Relaxed structures: IrCu3

Films of IrCu3 with (10-10) faces were cut to different thicknesses. Each has the bulk's composition, and bare surfaces. The in-plane lattice was held at the bulk's, and all atoms relaxed.

IrCu3 (P63/mmc), relaxed in r2SCAN+D3(BJ):
{"group": "P6_3/mmc", "cell": {"a": 5.157, "c": 4.176}, "sites": [["Cu", "6h", 0.1647, 0.3295, 0.25], ["Ir", "2d", "1/3", "2/3", 0.75]]}

The (10-10) surface of IrCu3 (P63/mmc), 4.5 Å film, relaxed in r2SCAN:
8
Lattice="4.2036 0 0 0 5.1888 0 0 0 15.9844" pbc="T T F"
Cu 3.153 1.343 6.537
Cu 3.153 3.845 6.537
Cu 1.051 2.594 7.044
Ir 1.051 0 7.291
Ir 3.153 0 8.693
Cu 3.153 2.594 8.941
Cu 1.051 1.343 9.448
Cu 1.051 3.845 9.448

The (10-10) surface of IrCu3 (P63/mmc), 4.5 Å film, relaxed in PBEsol:
8
Lattice="4.1862 0 0 0 5.169 0 0 0 15.9844" pbc="T T F"
Cu 3.14 1.34 6.545
Cu 3.14 3.829 6.545
Cu 1.047 2.585 7.069
Ir 1.047 0 7.291
Ir 3.14 0 8.693
Cu 3.14 2.585 8.915
Cu 1.047 1.34 9.439
Cu 1.047 3.829 9.439

The (10-10) surface of IrCu3 (P63/mmc), 4.5 Å film, relaxed in r2SCAN+D3(BJ):
8
Lattice="4.176 0 0 0 5.1576 0 0 0 15.9844" pbc="T T F"
Cu 3.132 1.332 6.521
Cu 3.132 3.826 6.521
Cu 1.044 2.579 7.048
Ir 1.044 0 7.288
Ir 3.132 0 8.696
Cu 3.132 2.579 8.937
Cu 1.044 1.332 9.463
Cu 1.044 3.826 9.463

The (10-10) surface of IrCu3 (P63/mmc), 9.0 Å film, relaxed in r2SCAN:
16
Lattice="4.2036 0 0 0 5.1888 0 0 0 20.4609" pbc="T T F"
Cu 3.153 1.324 6.544
Cu 3.153 3.865 6.544
Cu 1.051 2.594 7.094
Ir 1.051 0 7.314
Ir 3.153 0 8.721
Cu 3.153 2.594 8.76
Cu 1.051 1.344 9.517
Cu 1.051 3.845 9.517
Cu 3.153 1.251 10.944
Cu 3.153 3.938 10.944
Cu 1.051 0 11.701
Ir 1.051 2.594 11.74
Ir 3.153 2.594 13.147
Cu 3.153 0 13.367
Cu 1.051 1.27 13.917
Cu 1.051 3.919 13.917

The (10-10) surface of IrCu3 (P63/mmc), 9.0 Å film, relaxed in PBEsol:
16
Lattice="4.1862 0 0 0 5.169 0 0 0 20.4609" pbc="T T F"
Cu 3.14 1.319 6.565
Cu 3.14 3.85 6.565
Cu 1.047 2.585 7.12
Ir 1.047 0 7.318
Ir 3.14 0 8.738
Cu 3.14 2.585 8.772
Cu 1.047 1.337 9.512
Cu 1.047 3.832 9.512
Cu 3.14 1.247 10.949
Cu 3.14 3.922 10.949
Cu 1.047 0 11.688
Ir 1.047 2.585 11.723
Ir 3.14 2.585 13.143
Cu 3.14 0 13.341
Cu 1.047 1.265 13.895
Cu 1.047 3.904 13.895

The (10-10) surface of IrCu3 (P63/mmc), 9.0 Å film, relaxed in r2SCAN+D3(BJ):
16
Lattice="4.176 0 0 0 5.1576 0 0 0 20.4609" pbc="T T F"
Cu 3.132 1.316 6.542
Cu 3.132 3.841 6.542
Cu 1.044 2.579 7.106
Ir 1.044 0 7.306
Ir 3.132 0 8.73
Cu 3.132 2.579 8.765
Cu 1.044 1.335 9.516
Cu 1.044 3.823 9.516
Cu 3.132 1.244 10.945
Cu 3.132 3.913 10.945
Cu 1.044 0 11.696
Ir 1.044 2.579 11.731
Ir 3.132 2.579 13.155
Cu 3.132 0 13.355
Cu 1.044 1.262 13.919
Cu 1.044 3.895 13.919

The (10-10) surface of IrCu3 (P63/mmc), 13.4 Å film, relaxed in r2SCAN:
24
Lattice="4.2036 0 0 0 5.1888 0 0 0 24.9375" pbc="T T F"
Cu 1.051 2.594 6.647
Ir 1.051 0 6.802
Cu 3.153 1.341 7.111
Cu 3.153 3.848 7.111
Cu 1.051 1.354 8.86
Cu 1.051 3.834 8.86
Ir 3.153 0 9.4
Cu 3.153 2.594 9.472
Cu 1.051 0 11.012
Ir 1.051 2.594 11.089
Cu 3.153 1.251 11.664
Cu 3.153 3.938 11.664
Cu 1.051 1.251 13.274
Cu 1.051 3.938 13.274
Ir 3.153 2.594 13.848
Cu 3.153 0 13.926
Ir 1.051 0 15.538
Cu 1.051 2.594 15.466
Cu 3.153 1.354 16.077
Cu 3.153 3.834 16.077
Cu 1.051 1.341 17.827
Cu 1.051 3.848 17.827
Ir 3.153 0 18.135
Cu 3.153 2.594 18.291

The (10-10) surface of IrCu3 (P63/mmc), 13.4 Å film, relaxed in PBEsol:
24
Lattice="4.1862 0 0 0 5.169 0 0 0 24.9375" pbc="T T F"
Cu 1.047 2.585 6.666
Ir 1.047 0 6.829
Cu 3.14 1.337 7.132
Cu 3.14 3.832 7.132
Cu 1.047 1.354 8.876
Cu 1.047 3.815 8.876
Ir 3.14 0 9.405
Cu 3.14 2.585 9.488
Cu 1.047 0 11.014
Ir 1.047 2.585 11.099
Cu 3.14 1.244 11.666
Cu 3.14 3.925 11.666
Cu 1.047 1.244 13.272
Cu 1.047 3.925 13.272
Ir 3.14 2.585 13.839
Cu 3.14 0 13.924
Cu 1.047 2.585 15.45
Ir 1.047 0 15.532
Cu 3.14 1.354 16.062
Cu 3.14 3.815 16.062
Cu 1.047 1.337 17.805
Cu 1.047 3.832 17.805
Ir 3.14 0 18.109
Cu 3.14 2.585 18.272

The (10-10) surface of IrCu3 (P63/mmc), 13.4 Å film, relaxed in r2SCAN+D3(BJ):
24
Lattice="4.176 0 0 0 5.1576 0 0 0 24.9375" pbc="T T F"
Cu 1.044 2.579 6.636
Ir 1.044 0 6.754
Cu 3.132 1.33 7.147
Cu 3.132 3.827 7.147
Cu 1.044 1.334 8.832
Cu 1.044 3.824 8.832
Ir 3.132 0 9.445
Cu 3.132 2.579 9.478
Cu 1.044 0 11.015
Ir 1.044 2.579 11.055
Cu 3.132 1.252 11.691
Cu 3.132 3.905 11.691
Cu 1.044 1.252 13.247
Cu 1.044 3.905 13.247
Cu 3.132 0 13.922
Ir 3.132 2.579 13.883
Ir 1.044 0 15.492
Cu 1.044 2.579 15.46
Cu 3.132 1.334 16.105
Cu 3.132 3.824 16.105
Cu 1.044 1.33 17.791
Cu 1.044 3.827 17.791
Ir 3.132 0 18.183
Cu 3.132 2.579 18.302
